Relaxed structures: InGa3P3As

In InGa3P3As, one P atom in 12 (site 2 of 4) was replaced by Si, S or Sb. All runs used one cell of 32 atoms, in which the atoms and the lattice relaxed.

InGa3P3As (Cm), relaxed in r2SCAN:
{"group": "Cm", "cell": {"a": 7.94, "b": 15.87, "c": 5.622, "beta": 90.1}, "sites": [["As", "4b", 0.4885, 0.1251, 0.2396], ["Ga", "2a", 0.0094, 0, 0.0059], ["Ga", "2a", 0.4911, 0, 0.9858], ["Ga", "4b", 0.0003, 0.2475, 0.9957], ["Ga", "4b", 0.2449, 0.1247, 0.503], ["In", "4b", 0.255, 0.3752, 0.5048], ["P", "2a", 0.2455, 0, 0.739], ["P", "2a", 0.2538, 0.5, 0.7838], ["P", "4b", 0.0117, 0.1248, 0.24], ["P", "4b", 0.2497, 0.2439, 0.7595]]}

Si substituting for P (site 2 of 4) in InGa3P3As (Cm), 1 in 12, relaxed in r2SCAN:
32
Lattice="-3.9669 7.9615 -0.0038 7.9343 0.0029 -5.6235 -7.9441 -0.0025 -5.6375" pbc="T T T"
P -1.991 4.069 -9.889
P 1.944 0.018 -9.777
In -1.954 1.989 -8.456
Ga 1.956 1.996 -8.457
In -5.916 5.966 -8.49
Ga -2.033 5.982 -8.475
As -4.08 2 -6.981
P 0.099 1.976 -6.985
As 3.885 1.984 -6.964
As -8.038 5.98 -6.995
P -3.881 5.976 -6.983
As -0.091 5.955 -6.986
Ga -7.873 0.008 -5.671
Ga -3.898 7.959 -5.666
Ga -4.058 0.006 -5.562
Ga 0.014 3.925 -5.619
Ga -7.953 3.956 -5.619
Ga -3.974 4.025 -5.608
Ga 3.958 4.021 -5.598
Ga -0.06 7.949 -5.564
P -1.97 0.001 -4.422
P 5.973 0.013 -4.384
P -5.969 3.887 -4.286
P 1.975 3.863 -4.257
P -1.974 4.072 -4.298
P 1.958 0.001 -4.174
In -1.947 1.99 -2.852
In -5.891 5.978 -2.856
Ga -2.041 5.971 -2.871
Ga 1.921 1.972 -2.822
P 0.077 2.005 -1.335
Si -3.862 5.975 -1.33

Si substituting for P (site 2 of 4) in InGa3P3As (Cm), 1 in 12, relaxed in PBEsol (doubtful: it relaxed to a cell whose proportions differ from the given one's by over 8%):
32
Lattice="-3.9553 7.9392 -0.0035 7.911 0.0027 -5.606 -7.9203 -0.0024 -5.6193" pbc="T T T"
P -1.985 4.054 -9.857
P 1.935 0.018 -9.744
In -5.897 5.951 -8.461
In -1.946 1.98 -8.427
Ga 1.95 1.994 -8.433
Ga -2.03 5.963 -8.45
As -4.069 1.995 -6.959
P 0.1 1.97 -6.964
As -0.09 5.938 -6.966
As -8.016 5.966 -6.975
P -3.87 5.958 -6.961
As 3.875 1.978 -6.941
Ga -7.847 0.01 -5.653
Ga -7.93 3.946 -5.601
Ga 0.016 3.912 -5.601
Ga -3.962 4.015 -5.588
Ga 3.948 4.008 -5.576
Ga -3.884 7.936 -5.65
Ga -4.048 0.007 -5.54
Ga -0.06 7.925 -5.542
P -1.962 0.001 -4.409
P 5.959 0.013 -4.37
P -5.952 3.88 -4.272
P -1.966 4.058 -4.285
P 1.95 0.001 -4.16
P 1.97 3.855 -4.243
Ga -2.037 5.952 -2.865
In -1.94 1.982 -2.845
Ga 1.911 1.967 -2.815
In -5.872 5.964 -2.846
P 0.074 2 -1.33
Si -3.85 5.957 -1.326

S substituting for P (site 2 of 4) in InGa3P3As (Cm), 1 in 12, relaxed in r2SCAN:
32
Lattice="-3.9659 7.9714 -0.0007 7.9455 0.0073 -5.6449 -7.9418 -0.0045 -5.6398" pbc="T T T"
P -1.975 4.093 -9.927
P -1.999 7.968 -9.811
In -1.944 1.993 -8.503
Ga 1.932 1.987 -8.487
In -5.917 5.978 -8.484
Ga -2.018 5.986 -8.477
As -4.05 1.998 -6.991
P 0.09 1.985 -7.003
As 3.879 1.997 -7.008
As -8.039 5.976 -6.981
P -3.871 5.984 -6.994
As -0.077 5.973 -6.979
Ga 0.078 0.001 -5.686
Ga -4.035 0.007 -5.562
Ga 3.903 0.009 -5.567
Ga -7.873 0.065 -5.618
Ga -7.937 3.935 -5.614
Ga 0.004 3.929 -5.621
Ga -3.964 4.033 -5.625
Ga 3.971 3.962 -5.566
P -1.942 0.011 -4.418
P 2.015 7.967 -4.416
P -5.946 3.874 -4.287
P 1.973 3.892 -4.274
P -1.988 4.08 -4.288
P 1.95 0.019 -4.179
In -5.966 5.976 -2.9
Ga -1.96 5.999 -2.903
In -1.943 1.997 -2.848
Ga 1.956 1.99 -2.834
P 0.098 1.991 -1.358
S -3.868 5.99 -1.357

S substituting for P (site 2 of 4) in InGa3P3As (Cm), 1 in 12, relaxed in PBEsol (doubtful: it relaxed to a cell whose proportions differ from the given one's by over 8%):
32
Lattice="-3.9549 7.9476 -0.0014 7.9207 0.0065 -5.6262 -7.9205 -0.0044 -5.6259" pbc="T T T"
P -1.971 4.079 -9.9
P -2 7.942 -9.781
In -1.939 1.985 -8.482
Ga 1.92 1.982 -8.465
In -5.902 5.963 -8.46
Ga -2.016 5.965 -8.455
As -4.039 1.989 -6.972
P 0.085 1.982 -6.983
As 3.864 1.989 -6.989
As -8.017 5.958 -6.959
P -3.863 5.965 -6.976
As -0.081 5.957 -6.956
Ga 0.078 0.001 -5.674
Ga -7.849 0.059 -5.61
Ga -7.913 3.92 -5.598
Ga 0.001 3.918 -5.602
Ga -3.953 4.02 -5.61
Ga 3.959 3.954 -5.552
Ga -4.025 0.006 -5.539
Ga 3.886 0.01 -5.541
P -1.934 0.012 -4.406
P 2.009 7.942 -4.404
P -5.928 3.864 -4.277
P 1.966 3.886 -4.262
P -1.985 4.064 -4.275
P 1.936 0.02 -4.164
In -5.948 5.96 -2.892
Ga -1.96 5.979 -2.892
In -1.936 1.988 -2.839
Ga 1.951 1.988 -2.829
P 0.099 1.986 -1.357
S -3.859 5.969 -1.353

Sb substituting for P (site 2 of 4) in InGa3P3As (Cm), 1 in 12, relaxed in r2SCAN:
32
Lattice="-3.9939 7.9966 -0.002 7.9902 0.0026 -5.6618 -7.9941 -0.0018 -5.6673" pbc="T T T"
P -1.979 4.077 -9.921
P 1.983 0.027 -9.818
In -1.96 1.999 -8.471
Ga 1.976 2.008 -8.498
In -5.933 5.993 -8.527
Ga -2.059 6.008 -8.502
As -4.112 2.029 -7.024
P 0.117 1.97 -7.026
As 3.926 1.972 -7.02
As -8.049 6.015 -7.034
P -3.907 6.002 -7.019
As -0.123 5.975 -7.019
Ga 0.023 3.923 -5.67
Ga -8.007 3.975 -5.665
Ga -3.913 7.988 -5.698
Ga -4.087 0.033 -5.617
Ga -7.93 0.145 -5.587
Ga -4.001 4.05 -5.639
Ga -0.049 7.986 -5.61
Ga 3.996 3.888 -5.513
P -1.993 0.036 -4.485
P 6.002 0.027 -4.385
P -1.966 4.067 -4.353
P -6.019 3.883 -4.334
P 1.97 3.869 -4.262
P 1.993 0.015 -4.219
In -6.107 6.012 -2.984
Ga -1.898 5.995 -2.973
In -1.958 1.999 -2.873
Ga 1.933 1.978 -2.829
P 0.07 2.029 -1.355
Sb -3.917 5.993 -1.365

Sb substituting for P (site 2 of 4) in InGa3P3As (Cm), 1 in 12, relaxed in PBEsol (doubtful: it relaxed to a cell whose proportions differ from the given one's by over 8%):
32
Lattice="-3.9818 7.9737 -0.002 7.9659 0.0025 -5.6444 -7.9699 -0.0017 -5.6501" pbc="T T T"
P -1.971 4.063 -9.889
P 1.976 0.027 -9.786
Ga 1.969 2.006 -8.474
In -5.914 5.978 -8.5
Ga -2.055 5.99 -8.478
In -1.953 1.991 -8.444
As -4.101 2.025 -7.003
P 0.117 1.963 -7.005
As 3.915 1.967 -7
As -8.026 6 -7.013
P -3.895 5.984 -6.998
As -0.123 5.958 -6.997
Ga 0.025 3.908 -5.654
Ga -3.899 7.963 -5.682
Ga -4.078 0.034 -5.596
Ga -7.904 0.146 -5.569
Ga -7.984 3.963 -5.648
Ga -3.99 4.041 -5.62
Ga -0.049 7.963 -5.589
Ga 3.985 3.875 -5.49
P -1.985 0.037 -4.474
P 5.986 0.026 -4.371
P -6.002 3.874 -4.321
P -1.959 4.052 -4.342
P 1.985 0.015 -4.205
P 1.962 3.861 -4.248
In -6.088 5.998 -2.977
Ga -1.891 5.975 -2.969
In -1.95 1.991 -2.866
Ga 1.924 1.973 -2.822
P 0.068 2.024 -1.352
Sb -3.904 5.973 -1.36
